Mo2WAl3O12 (C2/m)

This crystal was built from WAlO4 (Cmmm) by replacing 66.7% of the W by Mo in an ordered pattern.

Structure relaxed by r2SCAN in the program VASP. Relaxed separately: the machine-learned potential CHGNet 0.3.0.

Computing times, on virtual CPUs of a shared Intel Xeon server
Method | k-points | One run
r2SCAN (VASP) | 6×6×5 | not given
r2SCAN (GPAW) | 6×6×5 | 8.8 min on 8 CPUs
rMS-RPBEl (VASP) | 6×6×5 | not given
CHGNet 0.3.0 | n/a | under 1 s on 1 CPU
PBEsol+DMFT (w2dynamics) | 6×6×6 | not given
One run is the wall time to compute the 18-atom cell from scratch, at fixed geometry with those k-points, plus any analysis of its bands, orbitals and charges, which differs between methods. DMFT's k-points and times are for primitive cells, which can have fewer atoms, and one run covers its bands and all the iterations of its loop.

The density of states is a broadened average over interpolated bands, and can be 20% or more from the value at the Fermi level itself.

Method | Formation energy (eV/atom) | Volume per atom (Å³) | Bulk modulus (GPa) | Density of states within 0.4 eV of E_F (states/eV per atom)
r2SCAN | −2.684 | 10.00 | n/a | 0.15
CHGNet 0.3.0 | n/a | 10.54 | 156 | n/a

It has no band gap in r2SCAN, and the states at the Fermi level are mainly Mo d and O p. The hybrid HSE06 in the program VASP has no result, as it failed a test of convergence. Dynamical mean-field theory (PBEsol+DMFT in w2dynamics; U = 3.7 eV and J = 0.53 eV on Mo d; a static U of 8 eV on O p) describes the paramagnet at 600 K. Such results depend on U and J, and some true Mott insulators stay metals. The paramagnet is a metal whose quasiparticles are damped, so its mass enhancement is rough. It has a mass enhancement of 1.5 and no large unscreened d moment.

At 0 K, CHGNet 0.3.0 finds it unstable, with imaginary vibration in a supercell of 72 atoms (down to 158i cm⁻¹).

data_Mo2WAl3O12
_symmetry_space_group_name_H-M 'C2/m'
_symmetry_Int_Tables_number 12
_cell_length_a 8.523
_cell_length_b 6.641
_cell_length_c 6.94
_cell_angle_alpha 90
_cell_angle_beta 113.58
_cell_angle_gamma 90
loop_
_atom_site_label
_atom_site_fract_x
_atom_site_fract_y
_atom_site_fract_z
O1 0.1046 0 0.2989
O2 0.237 0 0.0396
O3 0.5638 0 0.3676
O4 0.3383 0.2999 0.3371
O5 0 0.2736 0
Al1 0.3339 0 0.3368
Al2 0 0 0
W1 0 0 0.5
Mo1 0.6458 0 0.1442